Relaxed structures: Ca3Pt7Zn2

One point defect at a time was put into Ca3Pt7Zn2: Zn vacancy; Pt vacancy (7-fold site). The perfect cell has 36 atoms. Its lattice was held, and the atoms relaxed.

A neutral Zn vacancy in Ca3Pt7Zn2 (C2/m), 36-atom cell, relaxed in r2SCAN:
35
Lattice="2.7345 -1.5781 -8.4083 -8.2007 -4.7347 0.001 -0.0005 9.4702 -0.0005" pbc="T T T"
Zn -2.734 1.584 -8.392
Ca 0.24 3.019 -8.407
Zn -0.004 6.313 -8.393
Pt -4.111 -3.939 -6.389
Pt -5.465 -1.586 -6.404
Pt 0.005 -1.568 -6.372
Pt -4.106 0.781 -6.372
Pt -1.351 0.783 -6.382
Pt 1.375 0.792 -6.405
Pt -2.74 3.175 -6.381
Pt -1.386 5.522 -6.382
Pt 1.38 5.515 -6.382
Ca -2.73 -1.576 -4.869
Ca -5.467 3.154 -4.869
Ca -0.004 3.159 -4.87
Pt -5.477 -3.151 -4.212
Pt -2.726 1.585 -4.193
Pt -0.001 6.305 -4.193
Ca -5.462 -0.009 -3.562
Ca 0.011 0.001 -3.563
Ca -2.748 4.744 -3.561
Pt -4.096 -2.353 -2.025
Pt -6.871 -2.346 -2.012
Pt -2.72 -0.015 -2.026
Pt -6.814 2.364 -2.025
Pt -4.106 2.382 -2.02
Pt -1.328 2.39 -2.002
Pt -5.477 4.725 -2.026
Pt 0 4.69 -2.003
Pt -1.382 7.101 -2.02
Ca -5.703 -0.135 0
Ca -0.001 0.272 0
Zn -2.791 1.536 -0.01
Zn -8.193 1.649 -0.009
Zn -5.419 6.285 -0.013

A neutral Zn vacancy in Ca3Pt7Zn2 (C2/m), 36-atom cell, relaxed in PBEsol:
35
Lattice="2.7166 -1.5672 -8.3769 -8.1447 -4.7024 0.0018 -0.0009 9.4063 -0.0009" pbc="T T T"
Zn -2.715 1.574 -8.359
Ca 0.223 3.008 -8.374
Zn -0.004 6.271 -8.36
Pt -4.083 -3.912 -6.364
Pt -5.427 -1.576 -6.38
Pt 1.367 0.787 -6.381
Pt 0.004 -1.557 -6.335
Pt -4.079 0.777 -6.335
Pt -1.342 0.776 -6.347
Pt -2.72 3.155 -6.347
Pt -1.376 5.483 -6.348
Pt 1.373 5.478 -6.348
Ca -2.714 -1.567 -4.847
Ca -5.43 3.136 -4.847
Ca -0.001 3.136 -4.846
Pt -5.442 -3.127 -4.199
Pt -2.702 1.577 -4.175
Pt -0.002 6.257 -4.176
Ca -5.426 -0.008 -3.552
Ca 0.01 0.002 -3.553
Ca -2.728 4.711 -3.551
Pt -6.823 -2.33 -2.009
Pt -4.067 -2.338 -2.029
Pt -2.703 -0.015 -2.028
Pt -6.768 2.35 -2.027
Pt -4.079 2.365 -2.022
Pt -1.319 2.374 -1.997
Pt -5.439 4.693 -2.03
Pt 0 4.659 -1.998
Pt -1.372 7.055 -2.023
Ca -5.65 -0.125 0.001
Ca -0.002 0.252 0
Zn -2.772 1.525 -0.01
Zn -8.137 1.639 -0.01
Zn -5.382 6.243 -0.015

A neutral Pt vacancy (7-fold site) in Ca3Pt7Zn2 (C2/m), 36-atom cell, relaxed in r2SCAN:
35
Lattice="2.7345 -1.5781 -8.4083 -8.2007 -4.7347 0.001 -0.0005 9.4702 -0.0005" pbc="T T T"
Zn -0.02 -3.149 -8.4
Zn -2.749 1.593 -8.4
Ca -0.019 3.168 -8.405
Ca -2.701 -1.524 -8.336
Ca 2.704 7.838 -8.336
Pt -4.11 -3.94 -6.458
Pt -5.467 -1.57 -6.361
Pt -0.002 -1.559 -6.383
Pt -4.118 0.782 -6.383
Pt -1.353 0.792 -6.401
Pt 1.36 0.786 -6.362
Pt -2.753 3.183 -6.4
Pt -1.399 5.528 -6.4
Pt 1.372 5.512 -6.402
Ca -0.011 3.164 -4.881
Ca -2.716 -1.56 -4.836
Ca -5.474 3.134 -4.836
Pt -5.41 -3.189 -4.174
Pt -2.698 1.582 -4.209
Pt 0.015 6.281 -4.209
Ca -2.714 4.724 -3.575
Ca -5.488 -0.062 -3.506
Ca 0.044 0.05 -3.507
Pt -4.083 -2.399 -2.022
Pt -2.74 -0.01 -2.022
Pt -4.149 2.316 -2.034
Pt -6.829 2.378 -2.022
Pt -1.356 2.417 -2.021
Pt -5.431 4.736 -2.023
Pt -0.037 4.701 -2.021
Pt -1.346 7.171 -2.035
Zn -5.521 -3.126 -0.08
Zn -2.706 1.588 -0.016
Zn 0.013 3.149 -0.043
Zn 0.005 6.285 -0.017

A neutral Pt vacancy (7-fold site) in Ca3Pt7Zn2 (C2/m), 36-atom cell, relaxed in PBEsol:
35
Lattice="2.7166 -1.5672 -8.3769 -8.1447 -4.7024 0.0018 -0.0009 9.4063 -0.0009" pbc="T T T"
Zn -0.017 -3.127 -8.368
Zn -2.73 1.581 -8.368
Ca -2.678 -1.511 -8.302
Ca 2.685 7.781 -8.303
Pt -4.079 -3.914 -6.413
Pt -1.342 0.786 -6.367
Pt -2.732 3.162 -6.369
Pt -1.388 5.49 -6.37
Pt 1.364 5.474 -6.368
Pt -5.428 -1.559 -6.328
Pt 0 -1.549 -6.35
Pt -4.088 0.777 -6.35
Pt 1.352 0.78 -6.33
Ca -0.011 3.142 -4.859
Ca -2.699 -1.551 -4.815
Ca -5.436 3.115 -4.815
Pt -5.378 -3.164 -4.157
Pt -2.684 1.572 -4.194
Pt 0.012 6.243 -4.195
Ca -2.697 4.694 -3.564
Ca -5.449 -0.057 -3.497
Ca 0.041 0.047 -3.497
Pt -4.055 -2.381 -2.023
Pt -2.719 -0.01 -2.026
Pt -4.117 2.307 -2.035
Pt -6.781 2.362 -2.025
Pt -1.347 2.403 -2.024
Pt -5.395 4.704 -2.024
Pt -0.039 4.669 -2.024
Pt -1.341 7.116 -2.036
Zn -5.493 -3.099 -0.083
Zn -8.125 -1.578 -0.041
Zn -8.138 1.538 -0.017
Zn -2.685 1.577 -0.018
Ca -2.735 4.715 0.001
